Pt2CuAl3 (Cmmm)

This crystal was derived from Ru2CuAl3 (Cmmm) by replacing Ru by Pt.

We optimised the atoms and lattice with plane-wave r2SCAN in VASP, keeping the symmetry. For comparison we relaxed it with the machine-learned potential PET-OMat-S.

Computing times, on virtual CPUs of a shared Intel Xeon server
Method | k-points | One run
r2SCAN (VASP) | 10×10×13 | 4.2 min on 6 CPUs
rMS-RPBEl (VASP) | 10×10×13 | 6.2 min on 4 CPUs
PET-OMat-S | n/a | under 1 s on 1 CPU
One run is the wall time to compute the 6-atom cell from scratch, at fixed geometry with those k-points, plus any analysis of its bands, orbitals and charges, which differs between methods.

The density of states is a broadened average over interpolated bands, and can be 20% or more from the value at the Fermi level itself.

Orthorhombic, Cmmm (No. 65), with a = 4.153 Å, b = 12.482 Å, c = 3.222 Å
Al 2c (0, 1/2, 1/2), 4j (0, 0.1637, 1/2)
Cu 2a (0, 0, 0)
Pt 4i (0, 0.3347, 0)

At 0 K, PET-OMat-S finds no imaginary vibration in a supercell of 12 atoms.

Property | r2SCAN | PET-OMat-S
Formation energy (eV/atom) | −0.785 | −0.723
Volume per atom (Å³) | 13.92 | 14.29
Bulk modulus (GPa) | n/a | 157
Density of states within 0.4 eV of E_F (states/eV per atom) | 0.22 | n/a

It has no band gap in r2SCAN.